Crystal record: Lu3Co6Ge2 (Im-3m)

The starting structure is that of Lu3Ni6Si2 (Im-3m), with Ni replaced by Co, and Si replaced by Ge.

VASP relaxed the atoms and the lattice in PBE, with PBE PAW potentials (Co, Ge_d, Lu_3), a 520 eV cutoff, Gaussian smearing of 0.1 eV and 4×4×4 k-points along the computed cell's own vectors. The spins are collinear and spin–orbit coupling is left out, so no moment has an orbital part. An atom's moment is the part within a sphere round it, so the atoms' moments needn't add up to the cell's. In a test, such moments on V to Ni lay typically 0.2 to 0.4 μB from measured ordered moments. In a test, a search of spin orders like the one below ended with antiparallel spins for three in four known antiferromagnets, and with parallel ones for seven in eight ferromagnets.

Computing times, on virtual CPUs of a shared Intel Xeon server
Method | k-points | Work | Runs | Total CPU time
PBE (VASP) | 4×4×4 | 1 cell of 22 atoms, relaxed | 4 | 4.2 h
A total includes any relaxation, mostly from another method's geometry, and further runs for band edges, spin states, other properties or references, whose cells and meshes can differ.

The PBE formation energy is against the pure elements, each relaxed by the same method, and has no fitted corrections. In a test on known compounds, such values lay typically 0.05 eV per atom from measured enthalpies, and over 0.18 in one case of ten. It doesn't show whether the crystal is stable against other compounds.

The crystal is cubic (Im-3m). Its 22-atom cell in fractional coordinates:
a, b, c = 7.548, 7.548, 7.548 Å; α, β, γ = 109.47°, 109.47°, 109.47°
Co 0.3398 0.3398 0.6797
Co 0.6602 0 0.3398
Co 0 0.6602 0.3398
Co 0.6602 0.3398 0
Co 0.3398 0.6797 0.3398
Co 0 0.3398 0.6602
Co 0.3398 0.6602 0
Co 0.3398 0 0.6602
Co 0.6797 0.3398 0.3398
Co 0.6602 0.6602 0.3203
Co 0.6602 0.3203 0.6602
Co 0.3203 0.6602 0.6602
Ge 0 0 0.5
Ge 0 0.5 0
Ge 0.5 0 0
Ge 0.5 0.5 0.5
Lu 0.7121 0.7121 0
Lu 0.2879 0 0.2879
Lu 0 0.2879 0.2879
Lu 0.2879 0.2879 0
Lu 0.7121 0 0.7121
Lu 0 0.7121 0.7121

Spin moments in μB, in the same order of atoms:
PBE: 0.70 0.70 0.70 0.70 0.70 0.70 0.70 0.70 0.70 0.70 0.70 0.70 −0.03 −0.03 −0.03 −0.03 −0.11 −0.11 −0.11 −0.11 −0.11 −0.11

Property | Method and value
Net spin moment of the 22-atom cell | PBE gives 7.42 μB
Formation energy | PBE gives −0.416 eV/atom
Volume | PBE gives 15.05 Å³ per atom

In PBE the state given has parallel spins, and no gap or one of under 0.1 eV. Its spins started with sizes of 2.5 μB on Co. The crystal was first relaxed from a start with parallel spins, and two other patterns of signs were then tried at that geometry. The first state is the one given. The nearest other had no atom with a moment of 0.1 μB or more, with a net moment of 0.00 μB for this cell, and lay 16 meV per atom of Co above it. An order that wasn't tried may lie lower. The relaxation kept the symmetry of the atoms and their starting spins. Any distortions of under 0.02 Å were then averaged out.